Relaxed structures: ZrNb2C3

Films of ZrNb2C3 with (010) faces were cut to different thicknesses. Each has the bulk's composition, and bare surfaces. The in-plane lattice was held at the bulk's, and all atoms relaxed.

The (010) surface of ZrNb2C3 (Immm), 4.5 Å film, relaxed in r2SCAN:
12
Lattice="9.6537 0 0 0 3.2189 0 0 0 15.2592" pbc="T T F"
Zr 4.827 1.609 6.429
C 3.147 0 6.497
C 6.506 0 6.497
C 0 0 6.559
Nb 1.545 1.609 6.67
Nb 8.109 1.609 6.67
Nb 3.282 0 8.59
Nb 6.372 0 8.59
C 4.827 1.609 8.7
Zr 0 0 8.83
C 1.679 1.609 8.763
C 7.974 1.609 8.763

The (010) surface of ZrNb2C3 (Immm), 4.5 Å film, relaxed in PBEsol:
12
Lattice="9.5801 0 0 0 3.1937 0 0 0 15.2592" pbc="T T F"
Zr 4.79 1.597 6.442
C 3.121 0 6.492
C 6.459 0 6.492
C 0 0 6.554
Nb 1.537 1.597 6.672
Nb 8.043 1.597 6.672
Nb 3.253 0 8.587
Nb 6.327 0 8.587
C 4.79 1.597 8.706
Zr 0 0 8.817
C 1.669 1.597 8.768
C 7.911 1.597 8.768

The (010) surface of ZrNb2C3 (Immm), 6.8 Å film, relaxed in r2SCAN:
18
Lattice="9.6537 0 0 0 3.2189 0 0 0 17.5185" pbc="T T F"
C 0 0 6.446
C 3.149 0 6.472
C 6.504 0 6.472
Zr 4.827 1.609 6.52
Nb 1.592 1.609 6.661
Nb 8.062 1.609 6.661
Zr 0 0 8.759
Nb 3.271 0 8.759
Nb 6.382 0 8.759
C 1.65 1.609 8.759
C 4.827 1.609 8.759
C 8.004 1.609 8.759
Nb 1.592 1.609 10.857
Nb 8.062 1.609 10.857
C 3.149 0 11.046
C 6.504 0 11.046
Zr 4.827 1.609 10.998
C 0 0 11.072

The (010) surface of ZrNb2C3 (Immm), 6.8 Å film, relaxed in PBEsol:
18
Lattice="9.5801 0 0 0 3.1937 0 0 0 17.5185" pbc="T T F"
C 0 0 6.456
C 3.126 0 6.485
C 6.454 0 6.485
Zr 4.79 1.597 6.54
Nb 1.577 1.597 6.672
Nb 8.003 1.597 6.672
Zr 0 0 8.759
Nb 3.243 0 8.759
Nb 6.337 0 8.759
C 1.638 1.597 8.759
C 4.79 1.597 8.759
C 7.942 1.597 8.759
Nb 1.577 1.597 10.847
Nb 8.003 1.597 10.847
C 3.126 0 11.033
C 6.454 0 11.033
Zr 4.79 1.597 10.979
C 0 0 11.063

The (010) surface of ZrNb2C3 (Immm), 9.0 Å film, relaxed in r2SCAN:
24
Lattice="9.6537 0 0 0 3.2189 0 0 0 19.7777" pbc="T T F"
C 0 0 6.469
C 3.146 0 6.476
C 6.508 0 6.476
Zr 4.827 1.609 6.482
Nb 1.582 1.609 6.658
Nb 8.072 1.609 6.658
C 1.642 1.609 8.715
C 4.827 1.609 8.659
C 8.012 1.609 8.715
Zr 0 0 8.826
Nb 3.256 0 8.781
Nb 6.398 0 8.781
Nb 1.571 1.609 10.996
Zr 4.827 1.609 10.952
Nb 8.083 1.609 10.996
C 0 0 11.119
C 3.185 0 11.062
C 6.469 0 11.062
Nb 3.245 0 13.12
Nb 6.408 0 13.12
Zr 0 0 13.296
C 1.681 1.609 13.301
C 4.827 1.609 13.309
C 7.973 1.609 13.301

The (010) surface of ZrNb2C3 (Immm), 9.0 Å film, relaxed in PBEsol:
24
Lattice="9.5801 0 0 0 3.1937 0 0 0 19.7777" pbc="T T F"
C 0 0 6.485
C 3.122 0 6.495
C 6.458 0 6.495
Zr 4.79 1.597 6.507
Nb 1.568 1.597 6.678
Nb 8.012 1.597 6.678
C 1.631 1.597 8.733
C 4.79 1.597 8.672
C 7.949 1.597 8.733
Zr 0 0 8.831
Nb 3.229 0 8.788
Nb 6.351 0 8.788
Zr 4.79 1.597 10.946
C 3.159 0 11.045
C 6.421 0 11.045
Nb 1.561 1.597 10.99
Nb 8.019 1.597 10.99
C 0 0 11.106
Nb 3.222 0 13.1
Nb 6.358 0 13.1
Zr 0 0 13.27
C 1.668 1.597 13.283
C 4.79 1.597 13.292
C 7.912 1.597 13.283
